Relaxed structures: Ti3AuAl2

Films of Ti3AuAl2 with (110) faces were cut to different thicknesses. Each has the bulk's composition, and bare surfaces. The in-plane lattice was held at the bulk's, and all atoms relaxed.

Ti3AuAl2 (P4/mmm), relaxed in r2SCAN+SOC:
{"group": "P4/mmm", "cell": {"a": 2.841, "c": 12.03}, "sites": [["Al", "2h", 0.5, 0.5, 0.1671], ["Au", "1d", 0.5, 0.5, 0.5], ["Ti", "1a", 0, 0, 0], ["Ti", "2g", 0, 0, 0.3304]]}

The (110) surface of Ti3AuAl2 (P4/mmm), 4.0 Å film, relaxed in r2SCAN:
12
Lattice="12.0413 0 0 0 4.0196 0 0 0 14.9969" pbc="T T F"
Au 6.021 0 6.537
Ti 0 2.01 6.542
Ti 4.03 2.01 6.547
Ti 8.011 2.01 6.547
Al 2.02 0 6.575
Al 10.021 0 6.575
Ti 4.03 0 8.449
Ti 8.011 0 8.449
Al 2.02 2.01 8.421
Al 10.021 2.01 8.421
Ti 0 0 8.455
Au 6.021 2.01 8.46

The (110) surface of Ti3AuAl2 (P4/mmm), 4.0 Å film, relaxed in PBEsol:
12
Lattice="11.9589 0 0 0 3.9938 0 0 0 14.9969" pbc="T T F"
Au 5.979 0 6.544
Al 2.012 0 6.566
Al 9.947 0 6.566
Ti 0 1.997 6.56
Ti 4.008 1.997 6.556
Ti 7.951 1.997 6.556
Ti 0 0 8.437
Ti 4.008 0 8.441
Ti 7.951 0 8.441
Al 2.012 1.997 8.431
Al 9.947 1.997 8.431
Au 5.979 1.997 8.453

The (110) surface of Ti3AuAl2 (P4/mmm), 4.0 Å film, relaxed in r2SCAN+SOC:
12
Lattice="12.0298 0 0 0 4.0182 0 0 0 14.9969" pbc="T T F"
Au 6.015 0 6.545
Ti 0 2.009 6.543
Ti 4.042 2.009 6.542
Ti 7.987 2.009 6.542
Al 2.024 0 6.577
Al 10.006 0 6.577
Al 2.024 2.009 8.419
Al 10.006 2.009 8.419
Ti 0 0 8.454
Ti 4.042 0 8.455
Ti 7.987 0 8.455
Au 6.015 2.009 8.452

The (110) surface of Ti3AuAl2 (P4/mmm), 6.0 Å film, relaxed in r2SCAN:
18
Lattice="12.0413 0 0 0 4.0196 0 0 0 16.9937" pbc="T T F"
Al 2.014 0 6.523
Au 6.021 0 6.461
Al 10.027 0 6.523
Ti 0 2.01 6.537
Ti 4.048 2.01 6.535
Ti 7.993 2.01 6.535
Ti 0 0 8.497
Ti 3.989 0 8.497
Ti 8.053 0 8.497
Al 2.033 2.01 8.497
Au 6.021 2.01 8.497
Al 10.008 2.01 8.497
Al 2.014 0 10.471
Au 6.021 0 10.532
Al 10.027 0 10.471
Ti 0 2.01 10.457
Ti 4.048 2.01 10.459
Ti 7.993 2.01 10.459

The (110) surface of Ti3AuAl2 (P4/mmm), 6.0 Å film, relaxed in PBEsol:
18
Lattice="11.9589 0 0 0 3.9938 0 0 0 16.9937" pbc="T T F"
Al 2.003 0 6.525
Au 5.979 0 6.489
Al 9.956 0 6.525
Ti 4.026 1.997 6.548
Ti 7.933 1.997 6.548
Ti 0 1.997 6.566
Ti 0 0 8.497
Ti 3.973 0 8.497
Ti 7.986 0 8.497
Al 2.022 1.997 8.497
Au 5.979 1.997 8.497
Al 9.937 1.997 8.497
Ti 0 1.997 10.428
Ti 4.026 1.997 10.445
Ti 7.933 1.997 10.445
Al 2.003 0 10.469
Au 5.979 0 10.505
Al 9.956 0 10.469

The (110) surface of Ti3AuAl2 (P4/mmm), 6.0 Å film, relaxed in r2SCAN+SOC:
18
Lattice="12.0298 0 0 0 4.0182 0 0 0 16.9937" pbc="T T F"
Al 2.017 0 6.527
Au 6.015 0 6.48
Al 10.013 0 6.527
Ti 0 2.009 6.537
Ti 4.063 2.009 6.526
Ti 7.967 2.009 6.526
Ti 0 0 8.497
Ti 3.997 0 8.497
Ti 8.033 0 8.497
Al 2.038 2.009 8.497
Au 6.015 2.009 8.497
Al 9.991 2.009 8.497
Al 2.017 0 10.467
Au 6.015 0 10.514
Al 10.013 0 10.467
Ti 0 2.009 10.457
Ti 4.063 2.009 10.468
Ti 7.967 2.009 10.468

The (110) surface of Ti3AuAl2 (P4/mmm), 8.0 Å film, relaxed in r2SCAN:
24
Lattice="12.0413 0 0 0 4.0196 0 0 0 18.9906" pbc="T T F"
Al 2.02 0 6.528
Au 6.021 0 6.468
Al 10.022 0 6.528
Ti 4.069 2.01 6.496
Ti 7.972 2.01 6.496
Ti 0 2.01 6.559
Ti 0 0 8.505
Ti 4.001 0 8.486
Ti 8.04 0 8.486
Al 2.046 2.01 8.453
Au 6.021 2.01 8.484
Al 9.995 2.01 8.453
Al 2.046 0 10.538
Au 6.021 0 10.507
Al 9.995 0 10.538
Ti 0 2.01 10.486
Ti 4.001 2.01 10.505
Ti 8.04 2.01 10.505
Ti 0 0 12.432
Ti 4.069 0 12.495
Ti 7.972 0 12.495
Al 2.02 2.01 12.463
Au 6.021 2.01 12.523
Al 10.022 2.01 12.463

The (110) surface of Ti3AuAl2 (P4/mmm), 8.0 Å film, relaxed in PBEsol:
24
Lattice="11.9589 0 0 0 3.9938 0 0 0 18.9906" pbc="T T F"
Al 2.006 0 6.533
Au 5.979 0 6.507
Al 9.953 0 6.533
Ti 4.044 1.997 6.509
Ti 7.915 1.997 6.509
Ti 0 1.997 6.59
Ti 0 0 8.515
Ti 3.983 0 8.491
Ti 7.976 0 8.491
Al 2.036 1.997 8.459
Au 5.979 1.997 8.5
Al 9.923 1.997 8.459
Al 2.036 0 10.532
Au 5.979 0 10.491
Al 9.923 0 10.532
Ti 0 1.997 10.476
Ti 3.983 1.997 10.5
Ti 7.976 1.997 10.5
Ti 0 0 12.401
Ti 4.044 0 12.482
Ti 7.915 0 12.482
Al 2.006 1.997 12.458
Au 5.979 1.997 12.483
Al 9.953 1.997 12.458

The (110) surface of Ti3AuAl2 (P4/mmm), 8.0 Å film, relaxed in r2SCAN+SOC:
24
Lattice="12.0298 0 0 0 4.0182 0 0 0 18.9906" pbc="T T F"
Al 2.021 0 6.526
Au 6.015 0 6.487
Al 10.009 0 6.526
Ti 4.081 2.009 6.496
Ti 7.949 2.009 6.496
Ti 0 2.009 6.557
Ti 0 0 8.503
Ti 4.002 0 8.486
Ti 8.028 0 8.486
Al 2.046 2.009 8.452
Au 6.015 2.009 8.488
Al 9.984 2.009 8.452
Al 2.046 0 10.539
Au 6.015 0 10.503
Al 9.984 0 10.539
Ti 0 2.009 10.487
Ti 4.002 2.009 10.504
Ti 8.028 2.009 10.504
Ti 0 0 12.434
Ti 4.081 0 12.495
Ti 7.949 0 12.495
Al 2.021 2.009 12.464
Au 6.015 2.009 12.504
Al 10.009 2.009 12.464
